Relaxed structures: C5FeO5

Hydrostatic pressure was applied to C5FeO5. The atoms and the lattice relaxed at each pressure.

C5FeO5 (C2/c), relaxed in HSE06+D3 (VASP):
{"group": "C2/c", "cell": {"a": 11.735, "b": 6.744, "c": 9.307, "beta": 108.14}, "sites": [["C", "4e", 0, 0.1001, 0.75], ["C", "8f", 0.0833, 0.3018, 0.4124], ["C", "8f", 0.1278, 0.1613, 0.1824], ["Fe", "4e", 0, 0.1643, 0.25], ["O", "4e", 0, 0.2701, 0.75], ["O", "8f", 0.1368, 0.3903, 0.5167], ["O", "8f", 0.2088, 0.1579, 0.1392]]}

C5FeO5 (C2/c), relaxed in rVV10 (our DFT code):
{"group": "C2/c", "cell": {"a": 11.53, "b": 6.679, "c": 9.105, "beta": 108.07}, "sites": [["C", "4e", 0, 0.1076, 0.25], ["C", "8f", 0.0859, 0.305, 0.9179], ["C", "8f", 0.1313, 0.1603, 0.6795], ["Fe", "4e", 0, 0.1634, 0.75], ["O", "4e", 0, 0.2805, 0.25], ["O", "8f", 0.1403, 0.3966, 0.0248], ["O", "8f", 0.2142, 0.1566, 0.6346]]}

C5FeO5 (C2/c), at 2 GPa, relaxed in HSE06+D3 (VASP):
{"group": "C2/c", "cell": {"a": 11.234, "b": 6.463, "c": 8.845, "beta": 108.45}, "sites": [["C", "4e", 0, 0.1154, 0.75], ["C", "8f", 0.0868, 0.3034, 0.4195], ["C", "8f", 0.1321, 0.1553, 0.1779], ["Fe", "4e", 0, 0.1589, 0.25], ["O", "4e", 0, 0.2925, 0.75], ["O", "8f", 0.142, 0.3978, 0.5289], ["O", "8f", 0.2156, 0.1511, 0.131]]}

C5FeO5 (C2/c), at 2 GPa, relaxed in rVV10 (our DFT code):
{"group": "C2/c", "cell": {"a": 11.134, "b": 6.438, "c": 8.743, "beta": 108.59}, "sites": [["C", "4e", 0, 0.1217, 0.25], ["C", "8f", 0.0889, 0.3055, 0.924], ["C", "8f", 0.1344, 0.1541, 0.6756], ["Fe", "4e", 0, 0.1577, 0.75], ["O", "4e", 0, 0.301, 0.25], ["O", "8f", 0.1444, 0.4028, 0.035], ["O", "8f", 0.2191, 0.1497, 0.6275]]}

C5FeO5 (C2/c), at 4 GPa, relaxed in HSE06+D3 (VASP):
{"group": "C2/c", "cell": {"a": 10.986, "b": 6.317, "c": 8.626, "beta": 108.82}, "sites": [["C", "4e", 0, 0.1234, 0.75], ["C", "8f", 0.0887, 0.3039, 0.4233], ["C", "8f", 0.1338, 0.152, 0.1755], ["Fe", "4e", 0, 0.1559, 0.25], ["O", "4e", 0, 0.3044, 0.75], ["O", "8f", 0.1446, 0.4017, 0.5354], ["O", "8f", 0.2185, 0.1472, 0.1265]]}

C5FeO5 (C2/c), at 4 GPa, relaxed in rVV10 (our DFT code):
{"group": "C2/c", "cell": {"a": 10.92, "b": 6.307, "c": 8.567, "beta": 109.01}, "sites": [["C", "4e", 0, 0.1297, 0.25], ["C", "8f", 0.0904, 0.3052, 0.9273], ["C", "8f", 0.1358, 0.1503, 0.6736], ["Fe", "4e", 0, 0.1541, 0.75], ["O", "4e", 0, 0.3125, 0.25], ["O", "8f", 0.1461, 0.406, 0.0406], ["O", "8f", 0.2214, 0.1456, 0.6236]]}

C5FeO5 (C2/c), at 6 GPa, relaxed in HSE06+D3 (VASP):
{"group": "C2/c", "cell": {"a": 10.82, "b": 6.213, "c": 8.478, "beta": 109.2}, "sites": [["C", "4e", 0, 0.1292, 0.75], ["C", "8f", 0.09, 0.304, 0.4261], ["C", "8f", 0.1348, 0.1493, 0.1739], ["Fe", "4e", 0, 0.1535, 0.25], ["O", "4e", 0, 0.3132, 0.75], ["O", "8f", 0.1462, 0.4045, 0.5402], ["O", "8f", 0.22, 0.144, 0.1232]]}

C5FeO5 (C2/c), at 6 GPa, relaxed in rVV10 (our DFT code):
{"group": "C2/c", "cell": {"a": 10.774, "b": 6.212, "c": 8.443, "beta": 109.38}, "sites": [["C", "4e", 0, 0.1353, 0.75], ["C", "8f", 0.0914, 0.3049, 0.4297], ["C", "8f", 0.1365, 0.1475, 0.172], ["Fe", "4e", 0, 0.1515, 0.25], ["O", "4e", 0, 0.3206, 0.75], ["O", "8f", 0.147, 0.4085, 0.5448], ["O", "8f", 0.2225, 0.1421, 0.1204]]}

C5FeO5 (C2/c), at 8 GPa, relaxed in HSE06+D3 (VASP):
{"group": "C2/c", "cell": {"a": 10.685, "b": 6.132, "c": 8.371, "beta": 109.52}, "sites": [["C", "4e", 0, 0.1337, 0.75], ["C", "8f", 0.0909, 0.3041, 0.4283], ["C", "8f", 0.1355, 0.1471, 0.1726], ["Fe", "4e", 0, 0.1516, 0.25], ["O", "4e", 0, 0.3199, 0.75], ["O", "8f", 0.1472, 0.4068, 0.544], ["O", "8f", 0.2211, 0.1412, 0.1205]]}

C5FeO5 (C2/c), at 8 GPa, relaxed in rVV10 (our DFT code):
{"group": "C2/c", "cell": {"a": 10.652, "b": 6.139, "c": 8.352, "beta": 109.72}, "sites": [["C", "4e", 0, 0.1392, 0.75], ["C", "8f", 0.0922, 0.3049, 0.4317], ["C", "8f", 0.137, 0.1453, 0.1708], ["Fe", "4e", 0, 0.1498, 0.25], ["O", "4e", 0, 0.3266, 0.75], ["O", "8f", 0.1476, 0.4108, 0.5482], ["O", "8f", 0.2232, 0.1392, 0.1177]]}

C5FeO5 (C2/c), at 8 GPa, relaxed in r2SCAN+D3(BJ) (our DFT code):
{"group": "C2/c", "cell": {"a": 10.59, "b": 6.094, "c": 8.309, "beta": 109.69}, "sites": [["C", "4e", 0, 0.1373, 0.75], ["C", "8f", 0.0914, 0.3035, 0.43], ["C", "8f", 0.1362, 0.1454, 0.1718], ["Fe", "4e", 0, 0.1497, 0.25], ["O", "4e", 0, 0.3244, 0.75], ["O", "8f", 0.1469, 0.4084, 0.5462], ["O", "8f", 0.2221, 0.1394, 0.1189]]}
